Computed properties of LaPdCuZn (R3m)

The starting structure is a calculated one from the Alexandria database (agm005212142).

Method
We optimised the atoms and lattice with plane-wave r2SCAN in our DFT code, keeping the symmetry. For comparison we relaxed it with the hybrid HSE06 (our DFT code), PBEsol (our DFT code) and the machine-learned potential PET-OMat-S.

Computing times, on virtual CPUs of a shared AMD EPYC server
Method | k-points | One run
r2SCAN (our DFT code) | 10×10×10 | 64 s on 1 CPU
PBEsol (our DFT code) | 10×10×10 | 35 s on 1 CPU
mBEEF (VASP) | 10×10×10 | not given
r2SCAN+D3(BJ)-ATM+SOC (our DFT code) | 10×10×10 | 2.2 min on 1 CPU
HISS (our DFT code) | 8×8×8 | 52 s on 4 CPUs
HSE06 (our DFT code) | 8×8×8 | 46 s on 4 CPUs
PET-OMat-S | n/a | under 1 s on 1 CPU
One run is the wall time to compute the 4-atom cell from scratch, at fixed geometry with those k-points, plus any analysis of its bands, orbitals and charges, which differs between methods.

HSE06 tends to make a metal's bands too wide and its moments too large, so a GGA is often nearer to measurement. The density of states is a broadened average over interpolated bands, and can be 20% or more from the value at the Fermi level itself.

Structure
The crystal is trigonal (R3m). Its primitive cell in JSON:
{"lattice_angstrom": [[4.2765, -2.6524, 2.1793], [1.5482, -5.2608, 0.0], [4.2765, -2.6524, -2.1793]], "species": ["Cu", "Zn", "Pd", "La"], "fractional": [[0.2019, 0.2019, 0.2019], [0.5016, 0.5016, 0.5016], [0.7943, 0.7943, 0.7943], [0.9998, 0.9998, 0.9998]]}

Stability
At 0 K, r2SCAN finds no imaginary vibration at the zone centre.

Properties
Formation energy (eV/atom): r2SCAN gives −0.505, HSE06 gives −0.574, PBEsol gives −0.456, PET-OMat-S gives −0.505
Volume per atom (Å³): r2SCAN gives 20.04, HSE06 gives 20.46, PBEsol gives 19.39, PET-OMat-S gives 20.39
Bulk modulus (GPa): HSE06 gives 73, PBEsol gives 83, PET-OMat-S gives 71
Density of states at E_F (states/eV per atom): r2SCAN gives 0.58, HSE06 gives 0.47, PBEsol gives 0.60
Shear modulus (GPa): HSE06 gives 28, PBEsol gives 31, PET-OMat-S gives 27
Debye temperature from elasticity (K): HSE06 gives 235, PBEsol gives 245, PET-OMat-S gives 229
Highest phonon at Γ (cm⁻¹): r2SCAN gives 198, HSE06 gives 187, PBEsol gives 206, PET-OMat-S gives 192

It has no band gap in r2SCAN. It has none in HISS or HSE06 either.